Computed properties of RhCoCu2Al6 (P3m1)

The starting structure is that of CoCu3Al6 (P3m1), with 1/3 of the Cu replaced by Rh in one ordered arrangement.

Our DFT code relaxed the cell in r2SCAN, with our DFT code's soft PAW datasets, plane waves to 500 eV, Gaussian smearing of 0.1 eV. A copy was also relaxed with PBEsol (our DFT code) and the machine-learned potential PET-OMat-S.

Computing times, on virtual CPUs of a shared AMD EPYC server
Method | k-points | One run
r2SCAN (our DFT code) | 9×9×3 | 56 s on 1 CPU
r2SCAN (VASP) | 9×9×3 | not given
PBEsol (our DFT code) | 9×9×3 | 29 s on 1 CPU
r2SCAN (our DFT code, second run) | 9×9×3 | 35 s on 1 CPU
HSE06 (our DFT code) | 9×9×3 | 81 s on 4 CPUs
HSE03 (our DFT code) | 9×9×3 | 84 s on 4 CPUs
PET-OMat-S | n/a | under 1 s on 1 CPU
One run is the wall time to compute the 10-atom cell from scratch, at fixed geometry with those k-points, plus any analysis of its bands, orbitals and charges, which differs between methods.

The properties listed below are for a state with no moment on Co. The density of states is a broadened average over interpolated bands, and can be 20% or more from the value at the Fermi level itself.

The crystal is trigonal (P3m1). Its primitive cell in extended XYZ format, in Å:
10
Lattice="4.0727 0 0 -2.0363 3.527 0 0 0 10.0581" pbc="T T T"
Al 0 0 1.878
Al 0 0 6.734
Al 0 2.351 3.311
Al 0 2.351 8.267
Al 2.036 1.176 0.014
Al 2.036 1.176 4.9
Co 0 0 4.218
Cu 0 0 9.371
Cu 0 2.351 0.745
Rh 0 2.351 5.822

Property | r2SCAN | PBEsol | PET-OMat-S
Formation energy (eV/atom) | −0.465 | −0.455 | −0.449
Volume per atom (Å³) | 14.45 | 14.38 | 14.76
Bulk modulus (GPa) | n/a | 131 | 118
Density of states at E_F (states/eV per atom) | 0.30 | 0.32 | n/a
Shear modulus (GPa) | n/a | 79 | 64
Debye temperature from elasticity (K) | n/a | 531 | 481
Highest phonon at Γ (cm⁻¹) | n/a | 374 | 360

It has no band gap in r2SCAN. It has none in HSE06 or HSE03 either.

At 0 K, PBEsol finds no imaginary vibration at the zone centre.